Relaxed structures: Li8S3O

In Li8S3O, one O atom in 4 was replaced by P or As. All runs used one cell of 48 atoms, in which the atoms and the lattice relaxed.

P substituting for O in Li8S3O (Pm-3m), 1 in 4, spin-polarized, relaxed in PBE (VASP):
{"group": "Im-3m", "cell": {"a": 11.059}, "sites": [["Li", "16f", 0.1308, 0.1308, 0.1308], ["Li", "48k", 0.1157, 0.3842, 0.3842], ["O", "6b", 0, 0, 0.5], ["P", "2a", 0, 0, 0], ["S", "24h", 0, 0.254, 0.254]]}

As substituting for O in Li8S3O (Pm-3m), 1 in 4, spin-polarized, relaxed in PBE (VASP):
{"group": "Im-3m", "cell": {"a": 11.085}, "sites": [["As", "2a", 0, 0, 0], ["Li", "16f", 0.1334, 0.1334, 0.1334], ["Li", "48k", 0.1153, 0.3844, 0.3844], ["O", "6b", 0, 0, 0.5], ["S", "24h", 0, 0.2547, 0.2547]]}
